Relaxed structures: PtAu2

One point defect at a time was put into PtAu2: Pt-on-Au antisite; Au interstitial. The perfect cell has 27 atoms. Its lattice was held, and the atoms relaxed.

PtAu2 (I4/mmm), relaxed in r2SCAN:
{"group": "I4/mmm", "cell": {"a": 2.86, "c": 12.254}, "sites": [["Au", "4e", 0, 0, 0.3361], ["Pt", "2a", 0, 0, 0]]}

PtAu2 (I4/mmm), relaxed in PBEsol:
{"group": "I4/mmm", "cell": {"a": 2.846, "c": 12.063}, "sites": [["Au", "4e", 0, 0, 0.3358], ["Pt", "2a", 0, 0, 0]]}

A neutral Pt-on-Au antisite in PtAu2 (I4/mmm), 27-atom cell, relaxed in r2SCAN:
{"group": "I4mm", "cell": {"a": 8.579, "c": 12.254}, "sites": [["Au", "2a", 0, 0, 0.0023], ["Au", "8c", 0.166, 0.166, 0.5018], ["Au", "8c", 0.1664, 0.1664, 0.8308], ["Au", "8d", 0, 0.332, 0.3308], ["Au", "8d", 0, 0.3332, 0.003], ["Pt", "2a", 0, 0, 0.3283], ["Pt", "2a", 0, 0, 0.6669], ["Pt", "8c", 0.166, 0.166, 0.1675], ["Pt", "8d", 0, 0.3331, 0.6667]]}

A neutral Pt-on-Au antisite in PtAu2 (I4/mmm), 27-atom cell, relaxed in PBEsol:
{"group": "I4mm", "cell": {"a": 8.538, "c": 12.063}, "sites": [["Au", "2a", 0, 0, 0.3312], ["Au", "8c", 0.166, 0.166, 0.8317], ["Au", "8c", 0.1665, 0.1665, 0.5023], ["Au", "8d", 0, 0.3321, 0.0022], ["Au", "8d", 0, 0.3332, 0.3307], ["Pt", "2a", 0, 0, 0.0046], ["Pt", "2a", 0, 0, 0.6665], ["Pt", "8c", 0.1661, 0.1661, 0.1659], ["Pt", "8d", 0, 0.3331, 0.6667]]}

A neutral Au interstitial in PtAu2 (I4/mmm), 27-atom cell, relaxed in r2SCAN:
{"group": "I4/mmm", "cell": {"a": 8.579, "c": 12.254}, "sites": [["Au", "2a", 0, 0, 0], ["Au", "4e", 0, 0, 0.3002], ["Au", "16m", 0.169, 0.169, 0.1672], ["Au", "16n", 0, 0.3325, 0.337], ["Pt", "2b", 0, 0, 0.5], ["Pt", "8h", 0.199, 0.199, 0.5], ["Pt", "8i", 0, 0.3364, 0]]}

A neutral Au interstitial in PtAu2 (I4/mmm), 27-atom cell, relaxed in PBEsol:
{"group": "I4/mmm", "cell": {"a": 8.538, "c": 12.063}, "sites": [["Au", "2a", 0, 0, 0], ["Au", "4e", 0, 0, 0.2995], ["Au", "16m", 0.1691, 0.1691, 0.1671], ["Au", "16n", 0, 0.3323, 0.3368], ["Pt", "2b", 0, 0, 0.5], ["Pt", "8h", 0.1982, 0.1982, 0.5], ["Pt", "8i", 0, 0.3361, 0]]}
